Hexagonal ZrCo6Pt4Si2 from first principles

ZrCo6Pt4Si2 was built from ZrCo6Ge4Si2 (P-6m2; itself made from ZrCo6Ge6 by substitution) by replacing Ge by Pt.

Method
VASP relaxed the cell in PBEsol, with PBE PAW potentials (Si, Co, Zr_sv, Pt), a 500 eV cutoff, Gaussian smearing of 0.1 eV. A copy was also relaxed with the machine-learned potential PET-OMat-S.

Computing times, on virtual CPUs of a shared Intel Xeon server
Method | k-points | One run
PBEsol (VASP) | 7×7×4 | 2.8 min on 4 CPUs
PET-OMat-S | n/a | under 1 s on 1 CPU
One run is the wall time to compute the 13-atom cell from scratch, at fixed geometry with those k-points, plus any analysis of its bands, orbitals and charges, which differs between methods.

A machine-learned potential finds that this structure, once disturbed, distorts and gains at least 65 meV per atom. The density of states is a broadened average over interpolated bands, and can be 20% or more from the value at the Fermi level itself. Bulk ZrCo6Pt4Si2 was computed with parallel spins. At its relaxed geometry under PBEsol, one antiparallel start ends about 20 meV per magnetic atom higher, and no other order was tried.

Structure
The crystal is hexagonal (P-6m2). Its primitive cell in extended XYZ format, in Å:
13
Lattice="2.4314 -4.2113 0 2.4314 4.2113 0 0 0 8.2572" pbc="T T T"
Si 2.431 -1.404 0
Si 2.431 1.404 4.129
Co 3.638 -2.101 6.227
Co 1.224 -2.101 2.03
Co 2.431 -0.01 2.03
Co 3.638 -2.101 2.03
Co 1.224 -2.101 6.227
Co 2.431 -0.01 6.227
Pt 2.431 -1.404 4.129
Pt 0 0 2.808
Pt 0 0 5.449
Pt 2.431 1.404 0
Zr 0 0 0

Properties
Property | Method and value
Formation energy (eV/atom) | PBEsol gives −0.290, PET-OMat-S gives −0.267
Spin moment per atom (μB) | PBEsol gives 0.63
Volume per atom (Å³) | PBEsol gives 13.01, PET-OMat-S gives 13.52
Density of states within 0.4 eV of E_F (states/eV per atom) | PBEsol gives 1.19

It has no band gap in PBEsol, and the states at the Fermi level are mainly Co d.

Stability
At 0 K, PET-OMat-S finds it unstable, with imaginary vibration at the zone centre (down to 85i cm⁻¹).